Relaxed structures: V2AlC

In V2AlC, one V atom in 16 was replaced by Ti, Ta or W. All runs used one cell of 32 atoms, in which the atoms and the lattice relaxed.

Ti substituting for V in V2AlC (P63/mmc), 1 in 16, relaxed in r2SCAN:
{"group": "P3m1", "cell": {"a": 5.78, "c": 13.17}, "sites": [["Al", "1a", 0, 0, 0.2496], ["Al", "1c", "2/3", "1/3", 0.7495], ["Al", "3d", 0.0006, 0.5003, 0.2492], ["Al", "3d", 0.169, 0.3381, 0.7528], ["C", "1b", "1/3", "2/3", 0.0005], ["C", "1b", "1/3", "2/3", 0.4997], ["C", "3d", 0.333, 0.1665, 0.0005], ["C", "3d", 0.337, 0.1685, 0.4978], ["Ti", "1a", 0, 0, 0.5891], ["V", "1a", 0, 0, 0.914], ["V", "1c", "2/3", "1/3", 0.0862], ["V", "1c", "2/3", "1/3", 0.412], ["V", "3d", 0.1666, 0.3332, 0.086], ["V", "3d", 0.1668, 0.3337, 0.4132], ["V", "3d", 0.5003, 0.0006, 0.9155], ["V", "3d", 0.5007, 0.0014, 0.5848]]}

Ti substituting for V in V2AlC (P63/mmc), 1 in 16, relaxed in PBEsol:
{"group": "P3m1", "cell": {"a": 5.767, "c": 13.078}, "sites": [["Al", "1a", 0, 0, 0.2495], ["Al", "1c", "2/3", "1/3", 0.7495], ["Al", "3d", 0.0006, 0.5003, 0.2492], ["Al", "3d", 0.169, 0.3381, 0.7528], ["C", "1b", "1/3", "2/3", 0.0006], ["C", "1b", "1/3", "2/3", 0.4997], ["C", "3d", 0.3329, 0.1664, 0.0005], ["C", "3d", 0.3365, 0.1683, 0.4979], ["Ti", "1a", 0, 0, 0.5887], ["V", "1a", 0, 0, 0.9146], ["V", "1c", "2/3", "1/3", 0.0856], ["V", "1c", "2/3", "1/3", 0.4124], ["V", "3d", 0.1666, 0.3332, 0.0854], ["V", "3d", 0.1668, 0.3337, 0.4138], ["V", "3d", 0.5003, 0.0006, 0.9161], ["V", "3d", 0.5008, 0.0015, 0.5841]]}

Ti substituting for V in V2AlC (P63/mmc), 1 in 16, relaxed in HSE06:
{"group": "P3m1", "cell": {"a": 5.74, "c": 13.087}, "sites": [["Al", "1a", 0, 0, 0.2498], ["Al", "1c", "2/3", "1/3", 0.7492], ["Al", "3d", 0.0007, 0.5004, 0.2491], ["Al", "3d", 0.169, 0.338, 0.7531], ["C", "1b", "1/3", "2/3", 0.0005], ["C", "1b", "1/3", "2/3", 0.4998], ["C", "3d", 0.333, 0.1665, 0.0006], ["C", "3d", 0.3375, 0.1687, 0.4976], ["Ti", "1a", 0, 0, 0.5891], ["V", "1a", 0, 0, 0.9141], ["V", "1c", "2/3", "1/3", 0.0861], ["V", "1c", "2/3", "1/3", 0.4118], ["V", "3d", 0.1666, 0.3331, 0.0858], ["V", "3d", 0.1669, 0.3339, 0.4132], ["V", "3d", 0.5004, 0.0008, 0.9158], ["V", "3d", 0.5009, 0.0017, 0.5847]]}

Ta substituting for V in V2AlC (P63/mmc), 1 in 16, relaxed in r2SCAN:
{"group": "P3m1", "cell": {"a": 5.796, "c": 13.179}, "sites": [["Al", "1a", 0, 0, 0.2494], ["Al", "1c", "2/3", "1/3", 0.7502], ["Al", "3d", 0.0005, 0.5002, 0.2489], ["Al", "3d", 0.1709, 0.3417, 0.7542], ["C", "1b", "1/3", "2/3", 0.0009], ["C", "1b", "1/3", "2/3", 0.499], ["C", "3d", 0.3329, 0.1665, 0.0009], ["C", "3d", 0.339, 0.1695, 0.4959], ["Ta", "1a", 0, 0, 0.5908], ["V", "1a", 0, 0, 0.9147], ["V", "1c", "2/3", "1/3", 0.0861], ["V", "1c", "2/3", "1/3", 0.4118], ["V", "3d", 0, 0.5, 0.5849], ["V", "3d", 0.1666, 0.3331, 0.0859], ["V", "3d", 0.1675, 0.335, 0.4122], ["V", "3d", 0.5003, 0.0007, 0.9162]]}

Ta substituting for V in V2AlC (P63/mmc), 1 in 16, relaxed in PBEsol:
{"group": "P3m1", "cell": {"a": 5.783, "c": 13.088}, "sites": [["Al", "1a", 0, 0, 0.2494], ["Al", "1c", "2/3", "1/3", 0.7501], ["Al", "3d", 0.0006, 0.5003, 0.2489], ["Al", "3d", 0.1709, 0.3419, 0.7543], ["C", "1b", "1/3", "2/3", 0.001], ["C", "1b", "1/3", "2/3", 0.499], ["C", "3d", 0.3329, 0.1664, 0.0009], ["C", "3d", 0.3392, 0.1696, 0.4959], ["Ta", "1a", 0, 0, 0.5906], ["V", "1a", 0, 0, 0.9153], ["V", "1c", "2/3", "1/3", 0.0856], ["V", "1c", "2/3", "1/3", 0.4118], ["V", "3d", 0.1665, 0.3331, 0.0854], ["V", "3d", 0.1675, 0.335, 0.4126], ["V", "3d", 0.5001, 0.0003, 0.5843], ["V", "3d", 0.5003, 0.0006, 0.9168]]}

Ta substituting for V in V2AlC (P63/mmc), 1 in 16, relaxed in HSE06:
{"group": "P3m1", "cell": {"a": 5.762, "c": 13.086}, "sites": [["Al", "1a", 0, 0, 0.2494], ["Al", "1c", "2/3", "1/3", 0.7501], ["Al", "3d", 0.0007, 0.5004, 0.2487], ["Al", "3d", 0.171, 0.342, 0.7547], ["C", "1b", "1/3", "2/3", 0.001], ["C", "1b", "1/3", "2/3", 0.499], ["C", "3d", 0.333, 0.1665, 0.001], ["C", "3d", 0.3401, 0.17, 0.4954], ["Ta", "1a", 0, 0, 0.591], ["V", "1a", 0, 0, 0.9152], ["V", "1c", "2/3", "1/3", 0.086], ["V", "1c", "2/3", "1/3", 0.4116], ["V", "3d", 0.1665, 0.3331, 0.0856], ["V", "3d", 0.1675, 0.335, 0.4123], ["V", "3d", 0.5002, 0.0004, 0.5844], ["V", "3d", 0.5005, 0.0009, 0.9167]]}

W substituting for V in V2AlC (P63/mmc), 1 in 16, relaxed in r2SCAN:
{"group": "P3m1", "cell": {"a": 5.787, "c": 13.136}, "sites": [["Al", "1a", 0, 0, 0.2498], ["Al", "1c", "2/3", "1/3", 0.7508], ["Al", "3d", 0.0003, 0.5002, 0.2495], ["Al", "3d", 0.1689, 0.3377, 0.7518], ["C", "1b", "1/3", "2/3", 0.0004], ["C", "1b", "1/3", "2/3", 0.4993], ["C", "3d", 0.3334, 0.1667, 0.0005], ["C", "3d", 0.3379, 0.1689, 0.4975], ["V", "1a", 0, 0, 0.9153], ["V", "1c", "2/3", "1/3", 0.0859], ["V", "1c", "2/3", "1/3", 0.4131], ["V", "3d", 0.0009, 0.5004, 0.5853], ["V", "3d", 0.1667, 0.3334, 0.086], ["V", "3d", 0.1674, 0.3348, 0.4132], ["V", "3d", 0.5001, 0.0002, 0.9149], ["W", "1a", 0, 0, 0.5892]]}

W substituting for V in V2AlC (P63/mmc), 1 in 16, relaxed in PBEsol:
{"group": "P3m1", "cell": {"a": 5.773, "c": 13.047}, "sites": [["Al", "1a", 0, 0, 0.2498], ["Al", "1c", "2/3", "1/3", 0.7508], ["Al", "3d", 0.0004, 0.5002, 0.2495], ["Al", "3d", 0.1689, 0.3378, 0.752], ["C", "1b", "1/3", "2/3", 0.0005], ["C", "1b", "1/3", "2/3", 0.4993], ["C", "3d", 0.3334, 0.1667, 0.0005], ["C", "3d", 0.3382, 0.1691, 0.4974], ["V", "1a", 0, 0, 0.9158], ["V", "1c", "2/3", "1/3", 0.0854], ["V", "1c", "2/3", "1/3", 0.4131], ["V", "3d", 0.0007, 0.5004, 0.5849], ["V", "3d", 0.1667, 0.3333, 0.0854], ["V", "3d", 0.1674, 0.3349, 0.4136], ["V", "3d", 0.5001, 0.0002, 0.9155], ["W", "1a", 0, 0, 0.5888]]}

W substituting for V in V2AlC (P63/mmc), 1 in 16, relaxed in HSE06:
{"group": "P3m1", "cell": {"a": 5.759, "c": 13.022}, "sites": [["Al", "1a", 0, 0, 0.2498], ["Al", "1c", "2/3", "1/3", 0.7509], ["Al", "3d", 0.0006, 0.5003, 0.2495], ["Al", "3d", 0.1692, 0.3383, 0.752], ["C", "1b", "1/3", "2/3", 0.0005], ["C", "1b", "1/3", "2/3", 0.4992], ["C", "3d", 0.3334, 0.1667, 0.0006], ["C", "3d", 0.339, 0.1695, 0.4971], ["V", "1a", 0, 0, 0.9158], ["V", "1c", "2/3", "1/3", 0.0858], ["V", "1c", "2/3", "1/3", 0.4132], ["V", "3d", 0.0007, 0.5003, 0.5845], ["V", "3d", 0.1667, 0.3334, 0.0857], ["V", "3d", 0.1673, 0.3347, 0.4137], ["V", "3d", 0.5002, 0.0004, 0.9153], ["W", "1a", 0, 0, 0.5894]]}
